Relaxed structures: Ga3AlAs4

One point defect at a time was put into Ga3AlAs4: Ga vacancy (site 1 of 3); Al-on-Ga antisite (site 2 of 3). The perfect cell has 32 atoms. Its lattice was held, and the atoms relaxed.

A neutral Ga vacancy (site 1 of 3) in Ga3AlAs4 (P3m1), 32-atom cell, spin-polarized, relaxed in PBE (VASP):
{"group": "P3m1", "cell": {"a": 8.101, "c": 13.334}, "sites": [["Al", "1c", "2/3", "1/3", 0.251], ["Al", "3d", 0.1669, 0.3337, 0.255], ["As", "1a", 0, 0, 0.1901], ["As", "1a", 0, 0, 0.6688], ["As", "1c", "2/3", "1/3", 0.4382], ["As", "1c", "2/3", "1/3", 0.9364], ["As", "3d", 0.0011, 0.5005, 0.1895], ["As", "3d", 0.0017, 0.5009, 0.6864], ["As", "3d", 0.1557, 0.3115, 0.4419], ["As", "3d", 0.1659, 0.3317, 0.9366], ["Ga", "1a", 0, 0, 0.0031], ["Ga", "1c", "2/3", "1/3", 0.7475], ["Ga", "3d", 0.0001, 0.5, 0.0012], ["Ga", "3d", 0.0057, 0.5029, 0.4972], ["Ga", "3d", 0.1613, 0.3226, 0.747]]}

A neutral Al-on-Ga antisite (site 2 of 3) in Ga3AlAs4 (P3m1), 32-atom cell, relaxed in PBE (VASP):
{"group": "P3m1", "cell": {"a": 8.101, "c": 13.334}, "sites": [["Al", "1a", 0, 0, 0.2497], ["Al", "1a", 0, 0, 0.75], ["Al", "3d", 0.5, 0, 0.2496], ["As", "1a", 0, 0, 0.4366], ["As", "1a", 0, 0, 0.9368], ["As", "1b", "1/3", "2/3", 0.188], ["As", "1b", "1/3", "2/3", 0.6873], ["As", "3d", 0.3325, 0.1662, 0.6874], ["As", "3d", 0.3333, 0.1666, 0.1881], ["As", "3d", 0.5, 0, 0.4365], ["As", "3d", 0.5001, 0.0001, 0.9375], ["Ga", "1b", "1/3", "2/3", 0.0006], ["Ga", "1b", "1/3", "2/3", 0.5001], ["Ga", "3d", 0.3331, 0.1665, 0.0008], ["Ga", "3d", 0.3335, 0.1667, 0.5002], ["Ga", "3d", 0.5001, 0.0003, 0.7501]]}
